Relaxed structures: In6S7

Biaxial strain was applied to In6S7 in the (001) plane. Positive strain is tensile. The atoms and the rest of the lattice relaxed, so that the only stress is the imposed one.

In6S7 (P21/m), relaxed in r2SCAN (VASP):
{"group": "P2_1/m", "cell": {"a": 9.168, "b": 3.909, "c": 17.379, "beta": 101.97}, "sites": [["In", "2e", 0.0234, 0.75, 0.1035], ["In", "2e", 0.0706, 0.75, 0.6235], ["In", "2e", 0.1828, 0.25, 0.3123], ["In", "2e", 0.3271, 0.75, 0.9689], ["In", "2e", 0.3555, 0.25, 0.5468], ["In", "2e", 0.4716, 0.75, 0.7766], ["S", "2e", 0.1167, 0.75, 0.8485], ["S", "2e", 0.1668, 0.75, 0.4968], ["S", "2e", 0.1687, 0.25, 0.0326], ["S", "2e", 0.2382, 0.75, 0.2284], ["S", "2e", 0.2482, 0.25, 0.6758], ["S", "2e", 0.4419, 0.25, 0.4101], ["S", "2e", 0.4632, 0.25, 0.9105]]}

In6S7 (P21/m), -1.5% biaxial strain in the (001) plane, relaxed in r2SCAN (VASP):
{"group": "P2_1/m", "cell": {"a": 9.031, "b": 3.85, "c": 17.613, "beta": 101.51}, "sites": [["In", "2e", 0.0278, 0.75, 0.1035], ["In", "2e", 0.0576, 0.75, 0.6183], ["In", "2e", 0.1876, 0.25, 0.309], ["In", "2e", 0.3273, 0.75, 0.9674], ["In", "2e", 0.3544, 0.25, 0.5462], ["In", "2e", 0.4552, 0.75, 0.7745], ["S", "2e", 0.1152, 0.75, 0.8476], ["S", "2e", 0.1624, 0.75, 0.4945], ["S", "2e", 0.1686, 0.25, 0.0309], ["S", "2e", 0.239, 0.25, 0.6716], ["S", "2e", 0.2475, 0.75, 0.2259], ["S", "2e", 0.4443, 0.25, 0.4105], ["S", "2e", 0.4666, 0.25, 0.9108]]}

In6S7 (P21/m), -1.5% biaxial strain in the (001) plane, relaxed in PBEsol (VASP):
{"group": "P2_1/m", "cell": {"a": 8.926, "b": 3.82, "c": 17.304, "beta": 101.36}, "sites": [["In", "2e", 0.0272, 0.75, 0.1048], ["In", "2e", 0.0503, 0.75, 0.6154], ["In", "2e", 0.1882, 0.25, 0.3054], ["In", "2e", 0.3269, 0.75, 0.9663], ["In", "2e", 0.354, 0.25, 0.546], ["In", "2e", 0.4477, 0.75, 0.7714], ["S", "2e", 0.1142, 0.75, 0.8426], ["S", "2e", 0.1599, 0.75, 0.4903], ["S", "2e", 0.1685, 0.25, 0.0296], ["S", "2e", 0.2341, 0.25, 0.6716], ["S", "2e", 0.2581, 0.75, 0.2229], ["S", "2e", 0.4465, 0.25, 0.4091], ["S", "2e", 0.4675, 0.25, 0.9084]]}

In6S7 (P21/m), -0.75% biaxial strain in the (001) plane, relaxed in r2SCAN (VASP):
{"group": "P2_1/m", "cell": {"a": 9.1, "b": 3.879, "c": 17.489, "beta": 101.71}, "sites": [["In", "2e", 0.0255, 0.75, 0.1036], ["In", "2e", 0.0644, 0.75, 0.6211], ["In", "2e", 0.1854, 0.25, 0.3108], ["In", "2e", 0.3271, 0.75, 0.9682], ["In", "2e", 0.3548, 0.25, 0.5465], ["In", "2e", 0.4634, 0.75, 0.7755], ["S", "2e", 0.1161, 0.75, 0.848], ["S", "2e", 0.1646, 0.75, 0.4958], ["S", "2e", 0.1685, 0.25, 0.0317], ["S", "2e", 0.2427, 0.75, 0.2271], ["S", "2e", 0.2438, 0.25, 0.6739], ["S", "2e", 0.4432, 0.25, 0.4103], ["S", "2e", 0.4648, 0.25, 0.9107]]}

In6S7 (P21/m), -0.75% biaxial strain in the (001) plane, relaxed in PBEsol (VASP):
{"group": "P2_1/m", "cell": {"a": 8.995, "b": 3.849, "c": 17.179, "beta": 101.53}, "sites": [["In", "2e", 0.025, 0.75, 0.105], ["In", "2e", 0.0549, 0.75, 0.6172], ["In", "2e", 0.1875, 0.25, 0.3069], ["In", "2e", 0.3265, 0.75, 0.9671], ["In", "2e", 0.3537, 0.25, 0.5459], ["In", "2e", 0.4532, 0.75, 0.7719], ["S", "2e", 0.1151, 0.75, 0.8428], ["S", "2e", 0.161, 0.75, 0.4909], ["S", "2e", 0.1685, 0.25, 0.0304], ["S", "2e", 0.237, 0.25, 0.6731], ["S", "2e", 0.2543, 0.75, 0.2237], ["S", "2e", 0.4466, 0.25, 0.4089], ["S", "2e", 0.4655, 0.25, 0.9083]]}

In6S7 (P21/m), +0.75% biaxial strain in the (001) plane, relaxed in r2SCAN (VASP):
{"group": "P2_1/m", "cell": {"a": 9.238, "b": 3.938, "c": 17.25, "beta": 102.11}, "sites": [["In", "2e", 0.021, 0.75, 0.1036], ["In", "2e", 0.0771, 0.75, 0.6262], ["In", "2e", 0.1804, 0.25, 0.3141], ["In", "2e", 0.3272, 0.75, 0.9697], ["In", "2e", 0.3566, 0.25, 0.5474], ["In", "2e", 0.4789, 0.75, 0.7777], ["S", "2e", 0.1179, 0.75, 0.8487], ["S", "2e", 0.1685, 0.25, 0.0334], ["S", "2e", 0.1699, 0.75, 0.498], ["S", "2e", 0.2335, 0.75, 0.2295], ["S", "2e", 0.2528, 0.25, 0.6781], ["S", "2e", 0.4406, 0.25, 0.4097], ["S", "2e", 0.462, 0.25, 0.9104]]}

In6S7 (P21/m), +0.75% biaxial strain in the (001) plane, relaxed in PBEsol (VASP):
{"group": "P2_1/m", "cell": {"a": 9.131, "b": 3.907, "c": 16.926, "beta": 101.88}, "sites": [["In", "2e", 0.0204, 0.75, 0.1053], ["In", "2e", 0.0662, 0.75, 0.6221], ["In", "2e", 0.1847, 0.25, 0.3104], ["In", "2e", 0.3261, 0.75, 0.9691], ["In", "2e", 0.3539, 0.25, 0.5462], ["In", "2e", 0.4664, 0.75, 0.7735], ["S", "2e", 0.1171, 0.75, 0.8435], ["S", "2e", 0.1646, 0.75, 0.4926], ["S", "2e", 0.1685, 0.25, 0.0322], ["S", "2e", 0.2446, 0.25, 0.677], ["S", "2e", 0.2457, 0.75, 0.2259], ["S", "2e", 0.4457, 0.25, 0.4085], ["S", "2e", 0.4618, 0.25, 0.9081]]}

In6S7 (P21/m), +1.5% biaxial strain in the (001) plane, relaxed in r2SCAN (VASP):
{"group": "P2_1/m", "cell": {"a": 9.307, "b": 3.967, "c": 17.13, "beta": 102.29}, "sites": [["In", "2e", 0.0189, 0.75, 0.1037], ["In", "2e", 0.0831, 0.75, 0.6286], ["In", "2e", 0.1776, 0.25, 0.3157], ["In", "2e", 0.3274, 0.75, 0.9703], ["In", "2e", 0.3579, 0.25, 0.5478], ["In", "2e", 0.4861, 0.75, 0.7788], ["S", "2e", 0.1188, 0.75, 0.849], ["S", "2e", 0.1685, 0.25, 0.0342], ["S", "2e", 0.173, 0.75, 0.4989], ["S", "2e", 0.2289, 0.75, 0.2307], ["S", "2e", 0.2571, 0.25, 0.6799], ["S", "2e", 0.4391, 0.25, 0.4093], ["S", "2e", 0.4609, 0.25, 0.9102]]}

In6S7 (P21/m), +1.5% biaxial strain in the (001) plane, relaxed in PBEsol (VASP):
{"group": "P2_1/m", "cell": {"a": 9.199, "b": 3.936, "c": 16.804, "beta": 102.02}, "sites": [["In", "2e", 0.0184, 0.75, 0.1054], ["In", "2e", 0.0731, 0.75, 0.6251], ["In", "2e", 0.1825, 0.25, 0.3126], ["In", "2e", 0.3261, 0.75, 0.9698], ["In", "2e", 0.3547, 0.25, 0.5467], ["In", "2e", 0.4745, 0.75, 0.7747], ["S", "2e", 0.1181, 0.75, 0.8439], ["S", "2e", 0.1675, 0.75, 0.4938], ["S", "2e", 0.1685, 0.25, 0.0331], ["S", "2e", 0.2409, 0.75, 0.2273], ["S", "2e", 0.2496, 0.25, 0.6793], ["S", "2e", 0.4446, 0.25, 0.4081], ["S", "2e", 0.4606, 0.25, 0.908]]}

In6S7 (P21/m), +1.5% biaxial strain in the (001) plane, other dimensions held, relaxed in r2SCAN (VASP):
{"group": "P2_1/m", "cell": {"a": 9.307, "b": 3.967, "c": 17.38, "beta": 102.09}, "sites": [["In", "2e", 0.0204, 0.75, 0.1028], ["In", "2e", 0.0814, 0.75, 0.6277], ["In", "2e", 0.179, 0.25, 0.3153], ["In", "2e", 0.3277, 0.75, 0.9701], ["In", "2e", 0.3575, 0.25, 0.5475], ["In", "2e", 0.4823, 0.75, 0.7788], ["S", "2e", 0.1186, 0.75, 0.8509], ["S", "2e", 0.1678, 0.25, 0.0337], ["S", "2e", 0.1728, 0.75, 0.5], ["S", "2e", 0.2282, 0.75, 0.2306], ["S", "2e", 0.2556, 0.25, 0.6782], ["S", "2e", 0.4387, 0.25, 0.4102], ["S", "2e", 0.462, 0.25, 0.9113]]}

In6S7 (P21/m), +1.5% biaxial strain in the (001) plane, other dimensions held, relaxed in PBEsol (VASP):
{"group": "P2_1/m", "cell": {"a": 9.199, "b": 3.936, "c": 17.061, "beta": 101.88}, "sites": [["In", "2e", 0.0202, 0.75, 0.1043], ["In", "2e", 0.0719, 0.75, 0.6243], ["In", "2e", 0.1834, 0.25, 0.3124], ["In", "2e", 0.3266, 0.75, 0.9694], ["In", "2e", 0.3546, 0.25, 0.5464], ["In", "2e", 0.4721, 0.75, 0.775], ["S", "2e", 0.1175, 0.75, 0.8461], ["S", "2e", 0.1673, 0.75, 0.4951], ["S", "2e", 0.1681, 0.25, 0.0326], ["S", "2e", 0.2399, 0.75, 0.2276], ["S", "2e", 0.2487, 0.25, 0.6775], ["S", "2e", 0.4438, 0.25, 0.4091], ["S", "2e", 0.462, 0.25, 0.9091]]}
